Crystal record: ZrSi3Ge4 (R3m)

This crystal was derived from SnSi3Ge4 (R3m; itself made from SiGe by substitution) by replacing Sn by Zr.

Method
Structure relaxed by PBE in the program VASP. Relaxed separately: the machine-learned potential PET-OMat-S.

Computing times, on virtual CPUs of a shared server
Method | k-points | One run
PBE (VASP) | 10×10×10 | 8.9 min on 16 CPUs
PET-OMat-S | n/a | under 1 s on 1 CPU
One run is the wall time to compute the 8-atom cell from scratch, at fixed geometry with those k-points, plus any analysis of its bands, orbitals and charges, which differs between methods.

A machine-learned potential finds that this structure, once disturbed, distorts and gains at least 103 meV per atom.

Structure
{"space_group": "R3m (No. 160, hexagonal axes)", "abc_angstrom": [3.985, 3.985, 41.149], "angles": [90, 90, 120], "sites": [["Si", "3a", 0, 0, 0.7545], ["Si", "3a", 0, 0, 0.4994], ["Si", "3a", 0, 0, 0.2445], ["Ge", "3a", 0, 0, 0.696], ["Ge", "3a", 0, 0, 0.4404], ["Ge", "3a", 0, 0, 0.1854], ["Ge", "3a", 0, 0, 0.9314], ["Zr", "3a", 0, 0, 0.9984]]}

Zr has 4 Ge at 2.63 to 2.75 Å; Si has 4 Ge at 2.41 to 2.45 Å.

Properties
Property | Method and value
Band gap (eV) | PBE gives 0.12
Formation energy (eV/atom) | PBE gives 0.145, PET-OMat-S gives 0.142
Volume per atom (Å³) | PBE gives 23.58, PET-OMat-S gives 23.55

The tight-binding model GFN1-xTB has no result, as it failed a test of convergence.

Stability
At 0 K, PET-OMat-S finds it unstable, with imaginary vibration at the zone centre (down to 25i cm⁻¹). In PBE it is unstable against its elements.